Monoclinic Cu4Zn2Si2Se7S from first principles

Cu4Zn2Si2Se7S was derived from Cu2ZnSiS4 (Pmn21) by replacing 87.5% of the S by Se in an ordered pattern.

HSE06: hybrid DFT (our DFT code), gave the structure
r2SCAN: meta-GGA DFT (our DFT code), relaxed for itself
r2SCAN+rVV10+SOC: meta-GGA DFT (our DFT code), at the HSE06 geometry

Computing times, on virtual CPUs of a shared AMD EPYC server
Method | k-points | One run
HSE06 (our DFT code) | 2×3×3 | 75 s on 2 CPUs
r2SCAN (our DFT code) | 3×4×4 | 2.4 min on 1 CPU
r2SCAN+rVV10+SOC (our DFT code) | 3×4×4 | 91 s on 6 CPUs
TM (VASP) | 3×4×4 | not given
One run is the wall time to compute the 16-atom cell from scratch, at fixed geometry with those k-points, plus any analysis of its bands, orbitals and charges, which differs between methods. Semilocal runs correct the energies, forces and stresses of HSE06 (our DFT code) for a coarse k-mesh, and a single run's time leaves them out.

The formation energy's elemental references include the S8 molecule. The HSE06 k-mesh is coarse, which can put its gap about 0.05 eV off.

The crystal is monoclinic (Pm). Its primitive cell in POSCAR format:
Cu4Zn2Si2Se7S
1.0
7.7348 0 0
0 6.8042 0.0004
0 0.0004 6.421
Si Se S Cu Zn
2 7 1 4 2
Direct
0 0.3299 0.0072
0.5 0.6703 0.4977
0 0.6478 0.1216
0.5 0.3576 0.6245
0 0.3198 0.6509
0.2412 0.1654 0.1227
0.2634 0.8346 0.6246
0.7588 0.1654 0.1227
0.7366 0.8346 0.6246
0.5 0.6771 0.1607
0.2615 0.8185 0.0041
0.2538 0.1735 0.4979
0.7385 0.8185 0.0041
0.7462 0.1735 0.4979
0 0.6519 0.5076
0.5 0.3615 0.0115

At 0 K, HSE06 finds no imaginary vibration at the zone centre.

Band gap (eV): HSE06 gives 1.79, r2SCAN gives 1.01, r2SCAN+rVV10+SOC gives 0.94
Formation energy (eV/atom): HSE06 gives −0.573, r2SCAN gives −0.513
Volume per atom (Å³): HSE06 gives 21.12, r2SCAN gives 20.72
Harmonic-mean electron mass (m_e): r2SCAN gives 0.152, r2SCAN+rVV10+SOC gives 0.147

In HSE06 the gap is direct. Local-orbital PBEsol in the program GPAW disagrees on the band gap, giving 0.46 eV.